Relaxed structures: HfZrSi2

In HfZrSi2, every Hf atom was replaced by Ti or Ta. Each began in the structure of HfZrSi2, and the atoms and the lattice relaxed within its symmetry.

TaZrSi2 (Pmc21), held on the lattice of HfZrSi2, relaxed in PBE (VASP):
{"group": "Pmc2_1", "cell": {"a": 3.796, "b": 5.284, "c": 6.958}, "sites": [["Si", "2a", 0, 0.3921, 0.0447], ["Si", "2b", 0.5, 0.1165, 0.9561], ["Ta", "2b", 0.5, 0.3699, 0.3237], ["Zr", "2a", 0, 0.1235, 0.6755]]}
